Relaxed structures: Cs3IrO4

In Cs3IrO4, one Ir atom in 4 was replaced by Ru, Rh or Pt. All runs used one cell of 32 atoms, in which the atoms and the lattice relaxed.

Ru substituting for Ir in Cs3IrO4 (I4/mmm), 1 in 4, spin-polarized, relaxed in r2SCAN (doubtful: the run may have ended in a false, metastable or unconverged electronic or spin state):
{"group": "I4/mmm", "cell": {"a": 9.651, "c": 15.714}, "sites": [["Cs", "4c", 0, 0.5, 0], ["Cs", "4e", 0, 0, 0.2482], ["Cs", "16m", 0.2494, 0.2494, 0.3751], ["Ir", "2a", 0, 0, 0], ["Ir", "4d", 0, 0.5, 0.25], ["O", "8i", 0, 0.1921, 0], ["O", "8j", 0, 0.1903, 0.5], ["O", "16n", 0, 0.3079, 0.25], ["Ru", "2b", 0, 0, 0.5]]}

Ru substituting for Ir in Cs3IrO4 (I4/mmm), 1 in 4, spin-polarized, relaxed in PBEsol:
{"group": "I4/mmm", "cell": {"a": 9.549, "c": 15.471}, "sites": [["Cs", "4c", 0, 0.5, 0], ["Cs", "4e", 0, 0, 0.2483], ["Cs", "16m", 0.2497, 0.2497, 0.375], ["Ir", "2a", 0, 0, 0], ["Ir", "4d", 0, 0.5, 0.25], ["O", "8i", 0, 0.1942, 0], ["O", "8j", 0, 0.1918, 0.5], ["O", "16n", 0, 0.3058, 0.25], ["Ru", "2b", 0, 0, 0.5]]}

Rh substituting for Ir in Cs3IrO4 (I4/mmm), 1 in 4, spin-polarized, relaxed in r2SCAN:
{"group": "I4/mmm", "cell": {"a": 9.649, "c": 15.682}, "sites": [["Cs", "4c", 0, 0.5, 0], ["Cs", "4e", 0, 0, 0.2484], ["Cs", "16m", 0.2483, 0.2483, 0.376], ["Ir", "2a", 0, 0, 0], ["Ir", "4d", 0, 0.5, 0.25], ["O", "8i", 0, 0.192, 0], ["O", "8j", 0, 0.1929, 0.5], ["O", "16n", 0, 0.3081, 0.2501], ["Rh", "2b", 0, 0, 0.5]]}

Rh substituting for Ir in Cs3IrO4 (I4/mmm), 1 in 4, spin-polarized, relaxed in PBEsol:
{"group": "I4/mmm", "cell": {"a": 9.547, "c": 15.455}, "sites": [["Cs", "4c", 0, 0.5, 0], ["Cs", "4e", 0, 0, 0.2457], ["Cs", "16m", 0.2463, 0.2463, 0.3765], ["Ir", "2a", 0, 0, 0], ["Ir", "4d", 0, 0.5, 0.25], ["O", "8i", 0, 0.1938, 0], ["O", "8j", 0, 0.1955, 0.5], ["O", "16n", 0, 0.3063, 0.2499], ["Rh", "2b", 0, 0, 0.5]]}

Pt substituting for Ir in Cs3IrO4 (I4/mmm), 1 in 4, spin-polarized, relaxed in r2SCAN:
{"group": "I4/mmm", "cell": {"a": 9.663, "c": 15.704}, "sites": [["Cs", "4c", 0, 0.5, 0], ["Cs", "4e", 0, 0, 0.2503], ["Cs", "16m", 0.2493, 0.2493, 0.1251], ["Ir", "2a", 0, 0, 0], ["Ir", "4d", 0, 0.5, 0.25], ["O", "8i", 0, 0.1918, 0], ["O", "8j", 0, 0.1951, 0.5], ["O", "16n", 0, 0.308, 0.2502], ["Pt", "2b", 0, 0, 0.5]]}

Pt substituting for Ir in Cs3IrO4 (I4/mmm), 1 in 4, spin-polarized, relaxed in PBEsol (doubtful):
{"group": "I4/mmm", "cell": {"a": 9.558, "c": 15.462}, "sites": [["Cs", "4c", 0, 0.5, 0], ["Cs", "4e", 0, 0, 0.2493], ["Cs", "16m", 0.2498, 0.2498, 0.3756], ["Ir", "2a", 0, 0, 0], ["Ir", "4d", 0, 0.5, 0.25], ["O", "8i", 0, 0.1938, 0], ["O", "8j", 0, 0.1978, 0.5], ["O", "16n", 0, 0.3063, 0.2505], ["Pt", "2b", 0, 0, 0.5]]}
